Computed properties of C11H6F3NOTe2 (P-1)

C11H6F3NOTe2 was derived from C11H6F3NOS2 (P-1) by replacing S by Te.

We optimised the atoms and lattice with plane-wave HSE06+D3 in VASP, keeping the symmetry. For comparison we relaxed it with r2SCAN+D3(BJ) (our DFT code).

Computing times, on virtual CPUs of a shared Intel Xeon server
Method | k-points | One run
HSE06+D3 (VASP) | 3×3×1 | not given
r2SCAN+D3(BJ) (our DFT code) | 4×4×2 | 2 min on 4 CPUs
SCAN+rVV10 (VASP) | 4×4×2 | not given
r2SCAN+D4 (our DFT code) | 4×4×2 | 68 s on 4 CPUs
One run is the wall time to compute the 48-atom cell from scratch, at fixed geometry with those k-points, plus any analysis of its bands, orbitals and charges, which differs between methods. Semilocal runs correct the energies, forces and stresses of HSE06+D3 (VASP) for a coarse k-mesh, and a single run's time leaves them out.

An atom moved by 0.9 Å as the cell relaxed, so its bonds may not be those that it was built with. The cell's proportions changed by 42% as it relaxed. Spin-orbit coupling is left out of the properties listed below, though the crystal holds Te. The formation energy's elemental references include diamond-cubic C. HSE06+D3 (VASP): In tests on layered crystals, this functional mostly had a layer's own lattice within 1%, but put the layers 2 to 3% too far apart. The HSE06+D3 k-mesh is coarse, which can put its gap about 0.05 eV off.

Triclinic, P-1 (No. 2), with a = 5.912 Å, b = 6.414 Å, c = 16.769 Å, α = 81.9°, β = 81.3°, γ = 82.2°
H 2i (0.592, 0.094, 0.5870), 2i (0.289, 0.502, 0.2208), 2i (0.853, 0.146, 0.2597), 2i (0.009, 0.155, 0.8106), 2i (0.388, 0.944, 0.0682), 2i (0.248, 0.257, 0.1382)
C 2i (0.321, 0.327, 0.5809), 2i (0.397, 0.705, 0.3268), 2i (0.524, 0.508, 0.2992), 2i (0.445, 0.418, 0.2423), 2i (0.537, 0.229, 0.2046), 2i (0.746, 0.107, 0.2181), 2i (0.172, 0.066, 0.8226), 2i (0.299, 0.123, 0.8775), 2i (0.510, 0.009, 0.8905), 2i (0.411, 0.166, 0.1497), 2i (0.200, 0.302, 0.9256)
N 2i (0.509, 0.227, 0.6110)
O 2i (0.229, 0.806, 0.3007)
F 2i (0.061, 0.233, 0.9936), 2i (0.637, 0.604, 0.0497), 2i (0.069, 0.453, 0.8832)
Te 2i (0.195, 0.595, 0.6374), 2i (0.174, 0.216, 0.4965)

Method | Band gap (eV) | Formation energy (eV/atom) | Volume per atom (Å³) | Harmonic-mean hole mass (m_e)
HSE06+D3 | 1.12 | n/a | 12.88 | n/a
r2SCAN+D3(BJ) | 0.60 | −0.297 | 12.48 | 1.66

The machine-learned potential SevenNet-0+D3(BJ) has no result, as it relaxes the crystal to another structure.